Relaxed structures: Ta3V7Ge6

In Ta3V7Ge6, every Ge atom was replaced by C or Si. Each began in the structure of Ta3V7Ge6, and the atoms and the lattice relaxed within its symmetry.

Ta3V7Ge6 (P-62m), relaxed in PBEsol (GPAW):
{"group": "P-62m", "cell": {"a": 7.358, "c": 4.941}, "sites": [["Ge", "3f", 0, 0.5912, 0], ["Ge", "3g", 0, 0.3831, 0.5], ["Ta", "3f", 0, 0.2231, 0], ["V", "3g", 0, 0.7329, 0.5], ["V", "4h", "1/3", "2/3", 0.2557]]}

Ta3V7Si6 (P-62m), relaxed in PBEsol (GPAW):
{"group": "P-62m", "cell": {"a": 7.232, "c": 4.858}, "sites": [["Si", "3f", 0, 0.5911, 0], ["Si", "3g", 0, 0.3894, 0.5], ["Ta", "3f", 0, 0.2293, 0], ["V", "3g", 0, 0.7364, 0.5], ["V", "4h", "1/3", "2/3", 0.2541]]}

Ta3V7Si6 (P-62m), held on the lattice of Ta3V7Ge6, relaxed in PBEsol (GPAW):
{"group": "P-62m", "cell": {"a": 7.358, "c": 4.941}, "sites": [["Si", "3f", 0, 0.5917, 0], ["Si", "3g", 0, 0.3872, 0.5], ["Ta", "3f", 0, 0.2287, 0], ["V", "3g", 0, 0.7325, 0.5], ["V", "4h", "1/3", "2/3", 0.2545]]}
